Relaxed structures: In5AlN4As2

In In5AlN4As2, one In atom in 15 (site 1 of 5) was replaced by Cd, Sn or Pb. All runs used one cell of 36 atoms, in which the atoms and the lattice relaxed.

In5AlN4As2 (P3m1), relaxed in r2SCAN:
{"group": "P3m1", "cell": {"a": 3.664, "c": 18.888}, "sites": [["Al", "1c", "2/3", "1/3", 0.0192], ["As", "1b", "1/3", "2/3", 0.3781], ["As", "1c", "2/3", "1/3", 0.8886], ["In", "1b", "1/3", "2/3", 0.1577], ["In", "1b", "1/3", "2/3", 0.5198], ["In", "1b", "1/3", "2/3", 0.8162], ["In", "1c", "2/3", "1/3", 0.3052], ["In", "1c", "2/3", "1/3", 0.6682], ["N", "1b", "1/3", "2/3", 0.0412], ["N", "1b", "1/3", "2/3", 0.7023], ["N", "1c", "2/3", "1/3", 0.1906], ["N", "1c", "2/3", "1/3", 0.5529]]}

In5AlN4As2 (P3m1), relaxed in PBEsol:
{"group": "P3m1", "cell": {"a": 3.635, "c": 18.981}, "sites": [["Al", "1b", "1/3", "2/3", 0.9794], ["As", "1b", "1/3", "2/3", 0.1105], ["As", "1c", "2/3", "1/3", 0.6212], ["In", "1b", "1/3", "2/3", 0.3322], ["In", "1b", "1/3", "2/3", 0.6961], ["In", "1c", "2/3", "1/3", 0.185], ["In", "1c", "2/3", "1/3", 0.4799], ["In", "1c", "2/3", "1/3", 0.8427], ["N", "1b", "1/3", "2/3", 0.4469], ["N", "1b", "1/3", "2/3", 0.8096], ["N", "1c", "2/3", "1/3", 0.2978], ["N", "1c", "2/3", "1/3", 0.9587]]}

Cd substituting for In (site 1 of 5) in In5AlN4As2 (P3m1), 1 in 15, relaxed in r2SCAN:
{"group": "P31m", "cell": {"a": 6.295, "c": 19.042}, "sites": [["Al", "3c", 0, 0.6662, 0.9809], ["As", "1a", 0, 0, 0.618], ["As", "2b", "1/3", "2/3", 0.6225], ["As", "3c", 0, 0.689, 0.1101], ["Cd", "1a", 0, 0, 0.1977], ["In", "1a", 0, 0, 0.4746], ["In", "1a", 0, 0, 0.8427], ["In", "2b", "1/3", "2/3", 0.1799], ["In", "2b", "1/3", "2/3", 0.4822], ["In", "2b", "1/3", "2/3", 0.8424], ["In", "3c", 0, 0.6601, 0.3323], ["In", "3c", 0, 0.6715, 0.695], ["N", "1a", 0, 0, 0.3106], ["N", "1a", 0, 0, 0.9576], ["N", "2b", "1/3", "2/3", 0.294], ["N", "2b", "1/3", "2/3", 0.9581], ["N", "3c", 0, 0.6615, 0.4471], ["N", "3c", 0, 0.667, 0.8082]]}

Cd substituting for In (site 1 of 5) in In5AlN4As2 (P3m1), 1 in 15, relaxed in PBEsol:
{"group": "P31m", "cell": {"a": 6.244, "c": 19.123}, "sites": [["Al", "3c", 0, 0.6664, 0.0204], ["As", "1a", 0, 0, 0.3829], ["As", "2b", "1/3", "2/3", 0.3779], ["As", "3c", 0, 0.6968, 0.8906], ["Cd", "1a", 0, 0, 0.7992], ["In", "1a", 0, 0, 0.1571], ["In", "1a", 0, 0, 0.5259], ["In", "2b", "1/3", "2/3", 0.1573], ["In", "2b", "1/3", "2/3", 0.5177], ["In", "2b", "1/3", "2/3", 0.8202], ["In", "3c", 0, 0.6582, 0.6673], ["In", "3c", 0, 0.6722, 0.3039], ["N", "1a", 0, 0, 0.0427], ["N", "1a", 0, 0, 0.6885], ["N", "2b", "1/3", "2/3", 0.0418], ["N", "2b", "1/3", "2/3", 0.7067], ["N", "3c", 0, 0.6611, 0.5531], ["N", "3c", 0, 0.6669, 0.1915]]}

Sn substituting for In (site 1 of 5) in In5AlN4As2 (P3m1), 1 in 15, relaxed in r2SCAN:
{"group": "P31m", "cell": {"a": 6.384, "c": 18.766}, "sites": [["Al", "3c", 0, 0.6678, 0.9799], ["As", "1a", 0, 0, 0.6238], ["As", "2b", "1/3", "2/3", 0.622], ["As", "3c", 0, 0.6597, 0.1125], ["In", "1a", 0, 0, 0.4822], ["In", "1a", 0, 0, 0.8417], ["In", "2b", "1/3", "2/3", 0.1859], ["In", "2b", "1/3", "2/3", 0.4795], ["In", "2b", "1/3", "2/3", 0.842], ["In", "3c", 0, 0.6648, 0.6947], ["In", "3c", 0, 0.6682, 0.3315], ["N", "1a", 0, 0, 0.2904], ["N", "1a", 0, 0, 0.9595], ["N", "2b", "1/3", "2/3", 0.2997], ["N", "2b", "1/3", "2/3", 0.9595], ["N", "3c", 0, 0.6665, 0.8104], ["N", "3c", 0, 0.669, 0.447], ["Sn", "1a", 0, 0, 0.1772]]}

Sn substituting for In (site 1 of 5) in In5AlN4As2 (P3m1), 1 in 15, relaxed in PBEsol:
{"group": "P31m", "cell": {"a": 6.328, "c": 18.884}, "sites": [["Al", "3c", 0, 0.6672, 0.0213], ["As", "1a", 0, 0, 0.3773], ["As", "2b", "1/3", "2/3", 0.3788], ["As", "3c", 0, 0.6565, 0.8885], ["In", "1a", 0, 0, 0.1576], ["In", "1a", 0, 0, 0.5185], ["In", "2b", "1/3", "2/3", 0.1574], ["In", "2b", "1/3", "2/3", 0.521], ["In", "2b", "1/3", "2/3", 0.8126], ["In", "3c", 0, 0.6651, 0.3039], ["In", "3c", 0, 0.6693, 0.6682], ["N", "1a", 0, 0, 0.0403], ["N", "1a", 0, 0, 0.7092], ["N", "2b", "1/3", "2/3", 0.0406], ["N", "2b", "1/3", "2/3", 0.6999], ["N", "3c", 0, 0.6667, 0.1895], ["N", "3c", 0, 0.6687, 0.5532], ["Sn", "1a", 0, 0, 0.8223]]}

Pb substituting for In (site 1 of 5) in In5AlN4As2 (P3m1), 1 in 15, relaxed in r2SCAN:
{"group": "P31m", "cell": {"a": 6.301, "c": 19.251}, "sites": [["Al", "3c", 0, 0.6638, 0.0231], ["As", "1a", 0, 0, 0.3874], ["As", "2b", "1/3", "2/3", 0.3742], ["As", "3c", 0, 0.6632, 0.8949], ["In", "1a", 0, 0, 0.1577], ["In", "1a", 0, 0, 0.5392], ["In", "2b", "1/3", "2/3", 0.1607], ["In", "2b", "1/3", "2/3", 0.5133], ["In", "2b", "1/3", "2/3", 0.8178], ["In", "3c", 0, 0.6577, 0.6639], ["In", "3c", 0, 0.6815, 0.3053], ["N", "1a", 0, 0, 0.0438], ["N", "1a", 0, 0, 0.6565], ["N", "2b", "1/3", "2/3", 0.0461], ["N", "2b", "1/3", "2/3", 0.7055], ["N", "3c", 0, 0.6476, 0.5494], ["N", "3c", 0, 0.6689, 0.1928], ["Pb", "1a", 0, 0, 0.8118]]}

Pb substituting for In (site 1 of 5) in In5AlN4As2 (P3m1), 1 in 15, relaxed in PBEsol:
{"group": "P31m", "cell": {"a": 6.248, "c": 19.338}, "sites": [["Al", "3c", 0, 0.336, 0.9759], ["As", "1a", 0, 0, 0.6111], ["As", "2b", "1/3", "2/3", 0.6251], ["As", "3c", 0, 0.3361, 0.1046], ["In", "1a", 0, 0, 0.4598], ["In", "1a", 0, 0, 0.8429], ["In", "2b", "1/3", "2/3", 0.1832], ["In", "2b", "1/3", "2/3", 0.4865], ["In", "2b", "1/3", "2/3", 0.8398], ["In", "3c", 0, 0.3168, 0.6959], ["In", "3c", 0, 0.3436, 0.336], ["N", "1a", 0, 0, 0.3429], ["N", "1a", 0, 0, 0.9565], ["N", "2b", "1/3", "2/3", 0.2945], ["N", "2b", "1/3", "2/3", 0.954], ["N", "3c", 0, 0.3311, 0.8074], ["N", "3c", 0, 0.3518, 0.4502], ["Pb", "1a", 0, 0, 0.1909]]}
